Relaxed structures: Mg5HgO6

In Mg5HgO6, a fraction x of the Mg atoms was replaced by Zn. Every composition used one cell of 12 atoms with 5 of these sites, and the atoms and the lattice relaxed.

Mg5HgO6 (C2/m), relaxed in HSE06 (our DFT code):
{"group": "C2/m", "cell": {"a": 5.341, "b": 9.196, "c": 5.323, "beta": 110.18}, "sites": [["Hg", "2a", 0, 0, 0], ["Mg", "2d", 0, 0.5, 0.5], ["Mg", "4g", 0, 0.3322, 0], ["Mg", "4h", 0, 0.1657, 0.5], ["O", "4i", 0.2324, 0.5, 0.2724], ["O", "8j", 0.2333, 0.3206, 0.7427]]}

Mg5HgO6 (C2/m), relaxed in PBEsol+D3(BJ) (VASP):
{"group": "C2/m", "cell": {"a": 5.308, "b": 9.137, "c": 5.288, "beta": 110.2}, "sites": [["Hg", "2a", 0, 0, 0], ["Mg", "2d", 0, 0.5, 0.5], ["Mg", "4g", 0, 0.3324, 0], ["Mg", "4h", 0, 0.1642, 0.5], ["O", "4i", 0.2312, 0.5, 0.2728], ["O", "8j", 0.2319, 0.3198, 0.7411]]}

Mg5HgO6 (C2/m), relaxed in BEEF-vdW (VASP):
{"group": "C2/m", "cell": {"a": 5.434, "b": 9.35, "c": 5.413, "beta": 110.27}, "sites": [["Hg", "2a", 0, 0, 0], ["Mg", "2d", 0, 0.5, 0.5], ["Mg", "4g", 0, 0.3319, 0], ["Mg", "4h", 0, 0.1652, 0.5], ["O", "4i", 0.2312, 0.5, 0.2748], ["O", "8j", 0.2313, 0.3192, 0.7421]]}

Mg5HgO6 (C2/m), relaxed in r2SCAN+D3(BJ)-ATM (our DFT code):
{"group": "C2/m", "cell": {"a": 5.334, "b": 9.182, "c": 5.314, "beta": 110.2}, "sites": [["Hg", "2a", 0, 0, 0], ["Mg", "2d", 0, 0.5, 0.5], ["Mg", "4g", 0, 0.3323, 0], ["Mg", "4h", 0, 0.1651, 0.5], ["O", "4i", 0.2316, 0.5, 0.2729], ["O", "8j", 0.2325, 0.32, 0.7419]]}

Mg5HgO6 (C2/m), relaxed in LDA (CP2K):
{"group": "C2/m", "cell": {"a": 5.333, "b": 9.178, "c": 5.315, "beta": 110.24}, "sites": [["Hg", "2a", 0, 0, 0], ["Mg", "2d", 0, 0.5, 0.5], ["Mg", "4g", 0, 0.3329, 0], ["Mg", "4h", 0, 0.1646, 0.5], ["O", "4i", 0.2317, 0.5, 0.2724], ["O", "8j", 0.2332, 0.3205, 0.7418]]}

Mg4ZnHgO6 (C2/m), relaxed in HSE06 (our DFT code):
{"group": "C2/m", "cell": {"a": 5.321, "b": 9.285, "c": 5.313, "beta": 109.56}, "sites": [["Hg", "2a", 0, 0, 0], ["Mg", "4g", 0, 0.3325, 0], ["Mg", "4h", 0, 0.1673, 0.5], ["O", "4i", 0.2309, 0.5, 0.2719], ["O", "8j", 0.2404, 0.3177, 0.7461], ["Zn", "2d", 0, 0.5, 0.5]]}

Mg4ZnHgO6 (C2/m), relaxed in PBEsol (our DFT code):
{"group": "C2/m", "cell": {"a": 5.326, "b": 9.297, "c": 5.319, "beta": 109.53}, "sites": [["Hg", "2a", 0, 0, 0], ["Mg", "4g", 0, 0.3331, 0], ["Mg", "4h", 0, 0.1663, 0.5], ["O", "4i", 0.2292, 0.5, 0.2733], ["O", "8j", 0.2405, 0.3174, 0.7457], ["Zn", "2d", 0, 0.5, 0.5]]}

Mg4ZnHgO6 (C2/m), relaxed in r2SCAN (our DFT code):
{"group": "C2/m", "cell": {"a": 5.323, "b": 9.303, "c": 5.315, "beta": 109.54}, "sites": [["Hg", "2a", 0, 0, 0], ["Mg", "4g", 0, 0.3326, 0], ["Mg", "4h", 0, 0.167, 0.5], ["O", "4i", 0.2295, 0.5, 0.2732], ["O", "8j", 0.2402, 0.317, 0.7457], ["Zn", "2d", 0, 0.5, 0.5]]}

Mg4ZnHgO6 (C2/m), relaxed in PBEsol+D3(BJ) (VASP):
{"group": "C2/m", "cell": {"a": 5.287, "b": 9.222, "c": 5.279, "beta": 109.64}, "sites": [["Hg", "2a", 0, 0, 0], ["Mg", "4g", 0, 0.3332, 0], ["Mg", "4h", 0, 0.1657, 0.5], ["O", "4i", 0.2298, 0.5, 0.2727], ["O", "8j", 0.2394, 0.3167, 0.745], ["Zn", "2d", 0, 0.5, 0.5]]}

Mg4ZnHgO6 (C2/m), relaxed in BEEF-vdW (VASP):
{"group": "C2/m", "cell": {"a": 5.407, "b": 9.476, "c": 5.401, "beta": 109.46}, "sites": [["Hg", "2a", 0, 0, 0], ["Mg", "4g", 0, 0.3323, 0], ["Mg", "4h", 0, 0.1675, 0.5], ["O", "4i", 0.2292, 0.5, 0.2737], ["O", "8j", 0.2412, 0.3152, 0.7465], ["Zn", "2d", 0, 0.5, 0.5]]}

Mg4ZnHgO6 (C2/m), relaxed in r2SCAN+D3(BJ)-ATM (our DFT code):
{"group": "C2/m", "cell": {"a": 5.309, "b": 9.275, "c": 5.3, "beta": 109.57}, "sites": [["Hg", "2a", 0, 0, 0], ["Mg", "4g", 0, 0.3327, 0], ["Mg", "4h", 0, 0.1668, 0.5], ["O", "4i", 0.2297, 0.5, 0.273], ["O", "8j", 0.2399, 0.317, 0.7456], ["Zn", "2d", 0, 0.5, 0.5]]}

Mg4ZnHgO6 (C2/m), relaxed in LDA (CP2K):
{"group": "C2/m", "cell": {"a": 5.303, "b": 9.264, "c": 5.296, "beta": 109.61}, "sites": [["Hg", "2a", 0, 0, 0], ["Mg", "4g", 0, 0.3335, 0], ["Mg", "4h", 0, 0.1666, 0.5], ["O", "4i", 0.2286, 0.5, 0.2737], ["O", "8j", 0.2409, 0.3179, 0.7458], ["Zn", "2d", 0, 0.5, 0.5]]}

Mg2Zn3HgO6 (C2), unstable to distortion according to a learned potential, relaxed in HSE06 (our DFT code):
{"group": "C2", "cell": {"a": 5.361, "b": 9.295, "c": 5.355, "beta": 110.21}, "sites": [["Hg", "2a", 0, 0.999, 0], ["Mg", "2a", 0, 0.3335, 0], ["Mg", "2b", 0, 0.1664, 0.5], ["O", "4c", 0.2307, 0.4998, 0.2739], ["O", "4c", 0.2339, 0.3185, 0.751], ["O", "4c", 0.2436, 0.6806, 0.7418], ["Zn", "2a", 0, 0.6688, 0], ["Zn", "2b", 0, 0.5021, 0.5], ["Zn", "2b", 0, 0.8325, 0.5]]}

Mg2Zn3HgO6 (C2), unstable to distortion according to a learned potential, relaxed in PBEsol (our DFT code):
{"group": "C2", "cell": {"a": 5.353, "b": 9.299, "c": 5.354, "beta": 110.25}, "sites": [["Hg", "2a", 0, 0.9991, 0], ["Mg", "2a", 0, 0.3345, 0], ["Mg", "2b", 0, 0.1649, 0.5], ["O", "4c", 0.229, 0.4993, 0.2757], ["O", "4c", 0.2351, 0.3176, 0.7504], ["O", "4c", 0.2422, 0.6812, 0.7412], ["Zn", "2a", 0, 0.6689, 0], ["Zn", "2b", 0, 0.5031, 0.5], ["Zn", "2b", 0, 0.8334, 0.5]]}

Mg2Zn3HgO6 (C2), unstable to distortion according to a learned potential, relaxed in r2SCAN (our DFT code):
{"group": "C2", "cell": {"a": 5.36, "b": 9.304, "c": 5.355, "beta": 110.28}, "sites": [["Hg", "2a", 0, 0.9991, 0], ["Mg", "2a", 0, 0.3338, 0], ["Mg", "2b", 0, 0.1658, 0.5], ["O", "4c", 0.2293, 0.4995, 0.2754], ["O", "4c", 0.2339, 0.3175, 0.751], ["O", "4c", 0.2427, 0.6814, 0.7407], ["Zn", "2a", 0, 0.6689, 0], ["Zn", "2b", 0, 0.5026, 0.5], ["Zn", "2b", 0, 0.833, 0.5]]}

Mg2Zn3HgO6 (C2), unstable to distortion according to a learned potential, relaxed in PBEsol+D3(BJ) (VASP):
{"group": "C2", "cell": {"a": 5.323, "b": 9.24, "c": 5.32, "beta": 110.29}, "sites": [["Hg", "2a", 0, 0.9989, 0], ["Mg", "2a", 0, 0.3343, 0], ["Mg", "2b", 0, 0.1644, 0.5], ["O", "4c", 0.2295, 0.4997, 0.2748], ["O", "4c", 0.2323, 0.3176, 0.7492], ["O", "4c", 0.2421, 0.6816, 0.7406], ["Zn", "2a", 0, 0.6685, 0], ["Zn", "2b", 0, 0.5021, 0.5], ["Zn", "2b", 0, 0.8341, 0.5]]}

Mg2Zn3HgO6 (C2), unstable to distortion according to a learned potential, relaxed in BEEF-vdW (VASP):
{"group": "C2", "cell": {"a": 5.475, "b": 9.482, "c": 5.471, "beta": 110.64}, "sites": [["Hg", "2a", 0, 0.9986, 0], ["Mg", "2a", 0, 0.3333, 0], ["Mg", "2b", 0, 0.1668, 0.5], ["O", "4c", 0.2283, 0.4987, 0.2769], ["O", "4c", 0.2328, 0.3151, 0.7566], ["O", "4c", 0.2464, 0.6819, 0.7368], ["Zn", "2a", 0, 0.6691, 0], ["Zn", "2b", 0, 0.5068, 0.5], ["Zn", "2b", 0, 0.8341, 0.5]]}

Mg2Zn3HgO6 (C2), unstable to distortion according to a learned potential, relaxed in r2SCAN+D3(BJ)-ATM (our DFT code):
{"group": "C2", "cell": {"a": 5.346, "b": 9.279, "c": 5.34, "beta": 110.26}, "sites": [["Hg", "2a", 0, 0.9991, 0], ["Mg", "2a", 0, 0.3338, 0], ["Mg", "2b", 0, 0.1656, 0.5], ["O", "4c", 0.2294, 0.4996, 0.2752], ["O", "4c", 0.2335, 0.3176, 0.7506], ["O", "4c", 0.2425, 0.6815, 0.7408], ["Zn", "2a", 0, 0.6688, 0], ["Zn", "2b", 0, 0.5023, 0.5], ["Zn", "2b", 0, 0.8331, 0.5]]}

Mg2Zn3HgO6 (C2), unstable to distortion according to a learned potential, relaxed in LDA (CP2K):
{"group": "C2", "cell": {"a": 5.322, "b": 9.25, "c": 5.323, "beta": 110.29}, "sites": [["Hg", "2a", 0, 0.9989, 0], ["Mg", "2a", 0, 0.3344, 0], ["Mg", "2b", 0, 0.1651, 0.5], ["O", "4c", 0.2287, 0.4991, 0.2763], ["O", "4c", 0.2366, 0.3176, 0.7502], ["O", "4c", 0.2407, 0.681, 0.7414], ["Zn", "2a", 0, 0.6687, 0], ["Zn", "2b", 0, 0.5037, 0.5], ["Zn", "2b", 0, 0.8338, 0.5]]}

MgZn4HgO6 (C2), unstable to distortion according to a learned potential, relaxed in PBEsol (our DFT code):
{"group": "C2", "cell": {"a": 5.352, "b": 9.316, "c": 5.353, "beta": 109.98}, "sites": [["Hg", "2a", 0, 0.9989, 0], ["Mg", "2b", 0, 0.166, 0.5], ["O", "4c", 0.2314, 0.501, 0.2784], ["O", "4c", 0.2362, 0.3184, 0.7474], ["O", "4c", 0.24, 0.6809, 0.7421], ["Zn", "2a", 0, 0.3337, 0], ["Zn", "2a", 0, 0.6681, 0], ["Zn", "2b", 0, 0.4995, 0.5], ["Zn", "2b", 0, 0.8334, 0.5]]}

MgZn4HgO6 (C2), unstable to distortion according to a learned potential, relaxed in r2SCAN (our DFT code):
{"group": "C2", "cell": {"a": 5.354, "b": 9.329, "c": 5.355, "beta": 109.83}, "sites": [["Hg", "2a", 0, 0.9988, 0], ["Mg", "2b", 0, 0.1666, 0.5], ["O", "4c", 0.2327, 0.5015, 0.2785], ["O", "4c", 0.2349, 0.3182, 0.7471], ["O", "4c", 0.2396, 0.6808, 0.7415], ["Zn", "2a", 0, 0.3329, 0], ["Zn", "2a", 0, 0.6682, 0], ["Zn", "2b", 0, 0.4996, 0.5], ["Zn", "2b", 0, 0.8329, 0.5]]}

MgZn4HgO6 (C2), unstable to distortion according to a learned potential, relaxed in PBEsol+D3(BJ) (VASP):
{"group": "C2", "cell": {"a": 5.324, "b": 9.265, "c": 5.324, "beta": 109.94}, "sites": [["Hg", "2a", 0, 0.9987, 0], ["Mg", "2b", 0, 0.1655, 0.5], ["O", "4c", 0.2325, 0.5015, 0.278], ["O", "4c", 0.2342, 0.3181, 0.7458], ["O", "4c", 0.2391, 0.6808, 0.7409], ["Zn", "2a", 0, 0.3338, 0], ["Zn", "2a", 0, 0.6677, 0], ["Zn", "2b", 0, 0.4993, 0.5], ["Zn", "2b", 0, 0.8342, 0.5]]}

MgZn4HgO6 (C2), unstable to distortion according to a learned potential, relaxed in BEEF-vdW (VASP):
{"group": "C2", "cell": {"a": 5.461, "b": 9.534, "c": 5.465, "beta": 109.75}, "sites": [["Hg", "2a", 0, 0.9984, 0], ["Mg", "2b", 0, 0.1671, 0.5], ["O", "4c", 0.2333, 0.3166, 0.7498], ["O", "4c", 0.235, 0.5022, 0.282], ["O", "4c", 0.2405, 0.6808, 0.7391], ["Zn", "2a", 0, 0.3318, 0], ["Zn", "2a", 0, 0.6688, 0], ["Zn", "2b", 0, 0.5013, 0.5], ["Zn", "2b", 0, 0.8335, 0.5]]}

MgZn4HgO6 (C2), unstable to distortion according to a learned potential, relaxed in r2SCAN+D3(BJ)-ATM (our DFT code):
{"group": "C2", "cell": {"a": 5.341, "b": 9.303, "c": 5.342, "beta": 109.85}, "sites": [["Hg", "2a", 0, 0.9988, 0], ["Mg", "2b", 0, 0.1664, 0.5], ["O", "4c", 0.2328, 0.5016, 0.2782], ["O", "4c", 0.2346, 0.3182, 0.7468], ["O", "4c", 0.2395, 0.6807, 0.7413], ["Zn", "2a", 0, 0.333, 0], ["Zn", "2a", 0, 0.6681, 0], ["Zn", "2b", 0, 0.4995, 0.5], ["Zn", "2b", 0, 0.8331, 0.5]]}

MgZn4HgO6 (C2), unstable to distortion according to a learned potential, relaxed in LDA (CP2K):
{"group": "C2", "cell": {"a": 5.316, "b": 9.257, "c": 5.318, "beta": 110.03}, "sites": [["Hg", "2a", 0, 0.9989, 0], ["Mg", "2b", 0, 0.1662, 0.5], ["O", "4c", 0.2303, 0.5003, 0.2785], ["O", "4c", 0.2369, 0.3184, 0.7479], ["O", "4c", 0.2389, 0.6812, 0.743], ["Zn", "2a", 0, 0.3341, 0], ["Zn", "2a", 0, 0.6678, 0], ["Zn", "2b", 0, 0.4994, 0.5], ["Zn", "2b", 0, 0.8337, 0.5]]}

Zn5HgO6 (C2/m), unstable to distortion according to a learned potential, relaxed in HSE06 (our DFT code):
{"group": "C2/m", "cell": {"a": 5.399, "b": 9.304, "c": 5.377, "beta": 110.22}, "sites": [["Hg", "2a", 0, 0, 0], ["O", "4i", 0.235, 0.5, 0.2777], ["O", "8j", 0.232, 0.3203, 0.7477], ["Zn", "2d", 0, 0.5, 0.5], ["Zn", "4g", 0, 0.3317, 0], ["Zn", "4h", 0, 0.1666, 0.5]]}

Zn5HgO6 (C2/m), unstable to distortion according to a learned potential, relaxed in PBEsol+D3(BJ) (VASP):
{"group": "C2/m", "cell": {"a": 5.37, "b": 9.237, "c": 5.338, "beta": 110.29}, "sites": [["Hg", "2a", 0, 0, 0], ["O", "4i", 0.2343, 0.5, 0.279], ["O", "8j", 0.2289, 0.3192, 0.7461], ["Zn", "2d", 0, 0.5, 0.5], ["Zn", "4g", 0, 0.3322, 0], ["Zn", "4h", 0, 0.1647, 0.5]]}

Zn5HgO6 (C2/m), unstable to distortion according to a learned potential, relaxed in BEEF-vdW (VASP):
{"group": "C2/m", "cell": {"a": 5.556, "b": 9.456, "c": 5.502, "beta": 110.05}, "sites": [["Hg", "2a", 0, 0, 0], ["O", "4i", 0.2472, 0.5, 0.2869], ["O", "8j", 0.2135, 0.3206, 0.7499], ["Zn", "2d", 0, 0.5, 0.5], ["Zn", "4g", 0, 0.3294, 0], ["Zn", "4h", 0, 0.165, 0.5]]}

Zn5HgO6 (C2/m), unstable to distortion according to a learned potential, relaxed in LDA (CP2K):
{"group": "C2/m", "cell": {"a": 5.362, "b": 9.195, "c": 5.325, "beta": 110.42}, "sites": [["Hg", "2a", 0, 0, 0], ["O", "4i", 0.2362, 0.5, 0.2813], ["O", "8j", 0.2262, 0.3191, 0.7474], ["Zn", "2d", 0, 0.5, 0.5], ["Zn", "4g", 0, 0.3317, 0], ["Zn", "4h", 0, 0.1648, 0.5]]}
